Relaxed structures: Hf5TiN6

One point defect at a time was put into Hf5TiN6: Hf vacancy (site 2 of 3); Hf vacancy (site 3 of 3); Ti-on-Hf antisite (site 3 of 3). The perfect cell has 24 atoms. Its lattice was held, and the atoms relaxed.

Hf5TiN6 (P2/m), relaxed in r2SCAN:
{"group": "P2/m", "cell": {"a": 5.497, "b": 3.179, "c": 7.754, "beta": 90.04}, "sites": [["Hf", "1c", 0, 0, 0.5], ["Hf", "2m", 0.3366, 0, 0.8271], ["Hf", "2n", 0.1698, 0.5, 0.1681], ["N", "1a", 0, 0, 0], ["N", "1e", 0.5, 0.5, 0], ["N", "2m", 0.3345, 0, 0.3376], ["N", "2n", 0.1677, 0.5, 0.6644], ["Ti", "1h", 0.5, 0.5, 0.5]]}

A neutral Hf vacancy (site 2 of 3) in Hf5TiN6 (P2/m), 24-atom cell, relaxed in r2SCAN:
23
Lattice="-5.4971 -3.1793 -0.0017 5.4971 -3.1793 0.0017 0.0024 3.1793 7.7543" pbc="T T T"
N -0.044 -6.285 0.061
N -2.672 -4.769 0.054
N -0.044 -3.253 0.061
Hf -3.665 -3.21 1.278
Hf 1.832 -3.149 1.279
Hf -0.888 -1.59 1.258
Hf -0.928 -4.769 1.378
N -1.84 -3.15 2.611
N -4.55 -1.59 2.605
N 0.915 -1.59 2.605
N -1.84 -0.029 2.611
Ti 2.741 -1.59 3.783
Hf 0.038 -3.211 3.947
Ti -2.775 -1.59 3.925
Hf 0.038 0.032 3.947
N 1.889 -3.106 5.09
N 4.478 -1.59 5.101
N 1.889 -0.073 5.09
N -0.924 -1.59 5.162
Hf -1.867 -0.005 6.404
Hf 3.63 0.005 6.406
Hf 0.926 -1.59 6.453
N 2.753 -1.59 7.742

A neutral Hf vacancy (site 2 of 3) in Hf5TiN6 (P2/m), 24-atom cell, relaxed in PBEsol:
23
Lattice="-5.4634 -3.161 -0.0016 5.4634 -3.161 0.0016 0.0023 3.161 7.7124" pbc="T T T"
N -2.663 -4.741 0.048
N -0.04 -6.257 0.051
N -0.04 -3.226 0.051
Hf -3.644 -3.188 1.269
Hf 1.819 -3.134 1.27
Hf -0.886 -1.58 1.258
Hf -0.92 -4.741 1.373
N -1.837 -3.135 2.607
N -4.514 -1.58 2.597
N 0.918 -1.58 2.595
N -1.837 -0.026 2.607
Ti 2.726 -1.58 3.77
Hf 0.034 -3.19 3.92
Ti -2.755 -1.58 3.896
Hf 0.034 0.029 3.92
N 1.881 -3.097 5.059
N -0.928 -1.58 5.128
N 4.452 -1.58 5.075
N 1.881 -0.064 5.059
Hf 0.919 -1.58 6.414
Hf -1.85 -0.004 6.379
Hf 3.613 0.004 6.38
N 2.735 -1.58 7.701

A neutral Hf vacancy (site 3 of 3) in Hf5TiN6 (P2/m), 24-atom cell, relaxed in r2SCAN:
{"group": "C2/m", "cell": {"a": 10.994, "b": 6.359, "c": 9.502, "beta": 125.31}, "sites": [["Hf", "2c", 0, 0, 0.5], ["Hf", "4i", 0.0015, 0, 0.8369], ["Hf", "4i", 0.0055, 0.5, 0.1821], ["Hf", "8j", 0.2441, 0.2557, 0.8208], ["N", "4g", 0, 0.2555, 0], ["N", "4i", 0.2416, 0, 0.332], ["N", "4i", 0.2475, 0.5, 0.9984], ["N", "4i", 0.2482, 0, 0.6611], ["N", "8j", 0.0016, 0.2397, 0.3292], ["Ti", "4f", 0.25, 0.25, 0.5]]}

A neutral Hf vacancy (site 3 of 3) in Hf5TiN6 (P2/m), 24-atom cell, relaxed in PBEsol:
{"group": "C2/m", "cell": {"a": 10.927, "b": 6.322, "c": 9.449, "beta": 125.29}, "sites": [["Hf", "2c", 0, 0, 0.5], ["Hf", "4i", 0.0014, 0, 0.8366], ["Hf", "4i", 0.0048, 0.5, 0.1805], ["Hf", "8j", 0.244, 0.2552, 0.8211], ["N", "4g", 0, 0.255, 0], ["N", "4i", 0.2433, 0, 0.3343], ["N", "4i", 0.2478, 0.5, 0.9987], ["N", "4i", 0.2484, 0, 0.6596], ["N", "8j", 0.0032, 0.2413, 0.3313], ["Ti", "4f", 0.25, 0.25, 0.5]]}

A neutral Ti-on-Hf antisite (site 3 of 3) in Hf5TiN6 (P2/m), 24-atom cell, relaxed in r2SCAN:
{"group": "C2/m", "cell": {"a": 10.994, "b": 6.359, "c": 9.502, "beta": 125.31}, "sites": [["Hf", "2c", 0, 0, 0.5], ["Hf", "4i", 0.0044, 0, 0.1724], ["Hf", "4i", 0.0047, 0.5, 0.176], ["Hf", "8j", 0.2484, 0.2522, 0.8284], ["N", "4g", 0, 0.2506, 0], ["N", "4i", 0.2463, 0.5, 0.6597], ["N", "4i", 0.2486, 0, 0.6623], ["N", "4i", 0.2499, 0, 0.9994], ["N", "8j", 0.0026, 0.2514, 0.3378], ["Ti", "2d", 0, 0.5, 0.5], ["Ti", "4f", 0.25, 0.25, 0.5]]}

A neutral Ti-on-Hf antisite (site 3 of 3) in Hf5TiN6 (P2/m), 24-atom cell, relaxed in PBEsol:
{"group": "C2/m", "cell": {"a": 10.927, "b": 6.322, "c": 9.449, "beta": 125.29}, "sites": [["Hf", "2c", 0, 0, 0.5], ["Hf", "4i", 0.004, 0.5, 0.1747], ["Hf", "4i", 0.0042, 0, 0.1724], ["Hf", "8j", 0.2481, 0.2519, 0.8282], ["N", "4g", 0, 0.25, 0], ["N", "4i", 0.2455, 0.5, 0.6581], ["N", "4i", 0.2488, 0, 0.6609], ["N", "4i", 0.2497, 0, 0.9994], ["N", "8j", 0.0038, 0.2527, 0.3392], ["Ti", "2d", 0, 0.5, 0.5], ["Ti", "4f", 0.25, 0.25, 0.5]]}
